Relaxed structures: NdRuAsO

Films of NdRuAsO with (100) faces were cut to different thicknesses. Each has the bulk's composition, and bare surfaces. The in-plane lattice was held at the bulk's, and all atoms relaxed.

NdRuAsO (P4/nmm), spin-polarized, relaxed in PBEsol (VASP):
{"group": "P4/nmm", "origin": 2, "cell": {"a": 4.041, "c": 8.145}, "sites": [["As", "2c", 0.25, 0.25, 0.1612], ["Nd", "2c", 0.25, 0.25, 0.6366], ["O", "2b", 0.25, 0.75, 0.5], ["Ru", "2a", 0.25, 0.75, 0]]}

NdRuAsO (P4/nmm), spin-polarized, relaxed in mBEEF (VASP):
{"group": "P4/nmm", "origin": 2, "cell": {"a": 4.061, "c": 8.444}, "sites": [["As", "2c", 0.25, 0.25, 0.1502], ["Nd", "2c", 0.25, 0.25, 0.6357], ["O", "2b", 0.25, 0.75, 0.5], ["Ru", "2a", 0.25, 0.75, 0]]}

The (100) surface of NdRuAsO (P4/nmm), 4.0 Å film, spin-polarized, relaxed in PBEsol (VASP):
8
Lattice="4.0407 0 0 0 8.1442 0 0 0 15.0203" pbc="T T F"
As 0 0.937 6.148
O 2.02 4.46 6.636
Ru 2.02 7.982 6.608
Nd 0 5.394 7.023
Nd 2.02 2.75 7.997
Ru 0 0.163 8.412
O 0 3.684 8.385
As 2.02 7.207 8.872
